Relaxed structures: Sc5ZrIn4

One point defect at a time was put into Sc5ZrIn4: Sc vacancy (site 2 of 3); In-on-Sc antisite (site 3 of 3); In-on-Zr antisite. The perfect cell has 40 atoms. Its lattice was held, and the atoms relaxed.

Sc5ZrIn4 (P4/mmm), relaxed in PBEsol:
{"group": "P4/mmm", "cell": {"a": 3.283, "c": 20.295}, "sites": [["In", "2h", 0.5, 0.5, 0.0993], ["In", "2h", 0.5, 0.5, 0.2971], ["Sc", "1a", 0, 0, 0], ["Sc", "2g", 0, 0, 0.1986], ["Sc", "2g", 0, 0, 0.3967], ["Zr", "1d", 0.5, 0.5, 0.5]]}

Sc5ZrIn4 (P4/mmm), relaxed in r2SCAN+D3(BJ):
{"group": "P4/mmm", "cell": {"a": 3.326, "c": 20.061}, "sites": [["In", "2h", 0.5, 0.5, 0.0995], ["In", "2h", 0.5, 0.5, 0.2973], ["Sc", "1a", 0, 0, 0], ["Sc", "2g", 0, 0, 0.1988], ["Sc", "2g", 0, 0, 0.3958], ["Zr", "1d", 0.5, 0.5, 0.5]]}

A neutral Sc vacancy (site 2 of 3) in Sc5ZrIn4 (P4/mmm), 40-atom cell, relaxed in r2SCAN:
{"group": "I4mm", "cell": {"a": 6.694, "c": 40.415}, "sites": [["In", "8c", 0.241, 0.241, 0.0515], ["In", "8c", 0.2416, 0.2416, 0.1463], ["In", "8c", 0.248, 0.248, 0.4513], ["In", "8c", 0.2497, 0.2497, 0.8518], ["Sc", "2a", 0, 0, 0.1975], ["Sc", "2a", 0, 0, 0.3016], ["Sc", "2a", 0, 0, 0.4006], ["Sc", "2a", 0, 0, 0.5013], ["Sc", "2a", 0, 0, 0.5986], ["Sc", "2a", 0, 0, 0.6964], ["Sc", "2a", 0, 0, 0.8019], ["Sc", "2a", 0, 0, 0.9015], ["Sc", "2a", 0, 0, 0.9997], ["Sc", "4b", 0, 0.5, 0.0017], ["Sc", "4b", 0, 0.5, 0.0991], ["Sc", "4b", 0, 0.5, 0.1958], ["Sc", "4b", 0, 0.5, 0.302], ["Sc", "4b", 0, 0.5, 0.4012], ["Zr", "8c", 0.249, 0.249, 0.7495]]}

A neutral Sc vacancy (site 2 of 3) in Sc5ZrIn4 (P4/mmm), 40-atom cell, relaxed in PBEsol:
{"group": "I4mm", "cell": {"a": 6.565, "c": 40.59}, "sites": [["In", "8c", 0.2412, 0.2412, 0.0516], ["In", "8c", 0.242, 0.242, 0.1465], ["In", "8c", 0.248, 0.248, 0.4513], ["In", "8c", 0.2495, 0.2495, 0.8517], ["Sc", "2a", 0, 0, 0.1978], ["Sc", "2a", 0, 0, 0.3012], ["Sc", "2a", 0, 0, 0.4007], ["Sc", "2a", 0, 0, 0.5013], ["Sc", "2a", 0, 0, 0.5987], ["Sc", "2a", 0, 0, 0.697], ["Sc", "2a", 0, 0, 0.8013], ["Sc", "2a", 0, 0, 0.9016], ["Sc", "2a", 0, 0, 0.9998], ["Sc", "4b", 0, 0.5, 0.0016], ["Sc", "4b", 0, 0.5, 0.0992], ["Sc", "4b", 0, 0.5, 0.1965], ["Sc", "4b", 0, 0.5, 0.3014], ["Sc", "4b", 0, 0.5, 0.4012], ["Zr", "8c", 0.2495, 0.2495, 0.7493]]}

A neutral Sc vacancy (site 2 of 3) in Sc5ZrIn4 (P4/mmm), 40-atom cell, relaxed in r2SCAN+D3(BJ):
{"group": "I4mm", "cell": {"a": 6.652, "c": 40.121}, "sites": [["In", "8c", 0.24, 0.24, 0.0517], ["In", "8c", 0.2405, 0.2405, 0.1461], ["In", "8c", 0.2475, 0.2475, 0.4514], ["In", "8c", 0.2497, 0.2497, 0.8517], ["Sc", "2a", 0, 0, 0.1976], ["Sc", "2a", 0, 0, 0.3016], ["Sc", "2a", 0, 0, 0.4006], ["Sc", "2a", 0, 0, 0.5016], ["Sc", "2a", 0, 0, 0.5985], ["Sc", "2a", 0, 0, 0.696], ["Sc", "2a", 0, 0, 0.802], ["Sc", "2a", 0, 0, 0.9016], ["Sc", "2a", 0, 0, 0.9996], ["Sc", "4b", 0, 0.5, 0.0018], ["Sc", "4b", 0, 0.5, 0.0991], ["Sc", "4b", 0, 0.5, 0.1957], ["Sc", "4b", 0, 0.5, 0.302], ["Sc", "4b", 0, 0.5, 0.4012], ["Zr", "8c", 0.2487, 0.2487, 0.7495]]}

A neutral In-on-Sc antisite (site 3 of 3) in Sc5ZrIn4 (P4/mmm), 40-atom cell, relaxed in r2SCAN:
{"group": "I4mm", "cell": {"a": 6.694, "c": 40.415}, "sites": [["In", "2a", 0, 0, 0.2082], ["In", "8c", 0.2325, 0.2325, 0.1494], ["In", "8c", 0.2407, 0.2407, 0.5504], ["In", "8c", 0.2425, 0.2425, 0.3508], ["In", "8c", 0.2432, 0.2432, 0.9503], ["Sc", "2a", 0, 0, 0.0024], ["Sc", "2a", 0, 0, 0.0961], ["Sc", "2a", 0, 0, 0.2989], ["Sc", "2a", 0, 0, 0.4021], ["Sc", "2a", 0, 0, 0.498], ["Sc", "2a", 0, 0, 0.6031], ["Sc", "2a", 0, 0, 0.6926], ["Sc", "2a", 0, 0, 0.8044], ["Sc", "2a", 0, 0, 0.8984], ["Sc", "4b", 0, 0.5, 0.0002], ["Sc", "4b", 0, 0.5, 0.1003], ["Sc", "4b", 0, 0.5, 0.1971], ["Sc", "4b", 0, 0.5, 0.3001], ["Sc", "4b", 0, 0.5, 0.4001], ["Zr", "8c", 0.231, 0.231, 0.7491]]}

A neutral In-on-Sc antisite (site 3 of 3) in Sc5ZrIn4 (P4/mmm), 40-atom cell, relaxed in PBEsol:
{"group": "I4mm", "cell": {"a": 6.565, "c": 40.59}, "sites": [["In", "2a", 0, 0, 0.206], ["In", "8c", 0.2373, 0.2373, 0.1491], ["In", "8c", 0.2442, 0.2442, 0.5501], ["In", "8c", 0.2462, 0.2462, 0.3511], ["In", "8c", 0.2464, 0.2464, 0.9505], ["Sc", "2a", 0, 0, 0.0015], ["Sc", "2a", 0, 0, 0.0971], ["Sc", "2a", 0, 0, 0.3002], ["Sc", "2a", 0, 0, 0.4015], ["Sc", "2a", 0, 0, 0.499], ["Sc", "2a", 0, 0, 0.6018], ["Sc", "2a", 0, 0, 0.6947], ["Sc", "2a", 0, 0, 0.8031], ["Sc", "2a", 0, 0, 0.8997], ["Sc", "4b", 0, 0.5, 0.0001], ["Sc", "4b", 0, 0.5, 0.0998], ["Sc", "4b", 0, 0.5, 0.1974], ["Sc", "4b", 0, 0.5, 0.3002], ["Sc", "4b", 0, 0.5, 0.4004], ["Zr", "8c", 0.2354, 0.2354, 0.7491]]}

A neutral In-on-Sc antisite (site 3 of 3) in Sc5ZrIn4 (P4/mmm), 40-atom cell, relaxed in r2SCAN+D3(BJ):
{"group": "I4mm", "cell": {"a": 6.652, "c": 40.121}, "sites": [["In", "2a", 0, 0, 0.2077], ["In", "8c", 0.2328, 0.2328, 0.1494], ["In", "8c", 0.2409, 0.2409, 0.5504], ["In", "8c", 0.2427, 0.2427, 0.3508], ["In", "8c", 0.2435, 0.2435, 0.9503], ["Sc", "2a", 0, 0, 0.0023], ["Sc", "2a", 0, 0, 0.0961], ["Sc", "2a", 0, 0, 0.299], ["Sc", "2a", 0, 0, 0.4021], ["Sc", "2a", 0, 0, 0.4981], ["Sc", "2a", 0, 0, 0.6031], ["Sc", "2a", 0, 0, 0.6927], ["Sc", "2a", 0, 0, 0.8044], ["Sc", "2a", 0, 0, 0.8985], ["Sc", "4b", 0, 0.5, 0.0002], ["Sc", "4b", 0, 0.5, 0.1003], ["Sc", "4b", 0, 0.5, 0.1971], ["Sc", "4b", 0, 0.5, 0.3002], ["Sc", "4b", 0, 0.5, 0.4001], ["Zr", "8c", 0.2317, 0.2317, 0.7491]]}

A neutral In-on-Zr antisite in Sc5ZrIn4 (P4/mmm), 40-atom cell, relaxed in r2SCAN:
{"group": "I4/mmm", "cell": {"a": 6.694, "c": 40.415}, "sites": [["In", "2b", 0, 0, 0.5], ["In", "4e", 0, 0, 0.0994], ["In", "4e", 0, 0, 0.1998], ["In", "4e", 0, 0, 0.3], ["In", "4e", 0, 0, 0.3987], ["In", "8g", 0, 0.5, 0.1], ["In", "8g", 0, 0.5, 0.1998], ["Sc", "8f", 0.25, 0.25, 0.25], ["Sc", "16m", 0.2467, 0.2467, 0.4492], ["Sc", "16m", 0.2491, 0.2491, 0.1499], ["Zr", "2a", 0, 0, 0], ["Zr", "4c", 0, 0.5, 0]]}

A neutral In-on-Zr antisite in Sc5ZrIn4 (P4/mmm), 40-atom cell, relaxed in PBEsol:
{"group": "I4/mmm", "cell": {"a": 6.565, "c": 40.59}, "sites": [["In", "2b", 0, 0, 0.5], ["In", "4e", 0, 0, 0.1], ["In", "4e", 0, 0, 0.2], ["In", "4e", 0, 0, 0.2999], ["In", "4e", 0, 0, 0.3989], ["In", "8g", 0, 0.5, 0.1003], ["In", "8g", 0, 0.5, 0.2], ["Sc", "8f", 0.25, 0.25, 0.25], ["Sc", "16m", 0.2473, 0.2473, 0.4493], ["Sc", "16m", 0.2495, 0.2495, 0.1502], ["Zr", "2a", 0, 0, 0], ["Zr", "4c", 0, 0.5, 0]]}

A neutral In-on-Zr antisite in Sc5ZrIn4 (P4/mmm), 40-atom cell, relaxed in r2SCAN+D3(BJ):
{"group": "I4/mmm", "cell": {"a": 6.652, "c": 40.121}, "sites": [["In", "2b", 0, 0, 0.5], ["In", "4e", 0, 0, 0.0993], ["In", "4e", 0, 0, 0.1999], ["In", "4e", 0, 0, 0.3], ["In", "4e", 0, 0, 0.3987], ["In", "8g", 0, 0.5, 0.0999], ["In", "8g", 0, 0.5, 0.1998], ["Sc", "8f", 0.25, 0.25, 0.25], ["Sc", "16m", 0.2466, 0.2466, 0.4492], ["Sc", "16m", 0.249, 0.249, 0.1499], ["Zr", "2a", 0, 0, 0], ["Zr", "4c", 0, 0.5, 0]]}
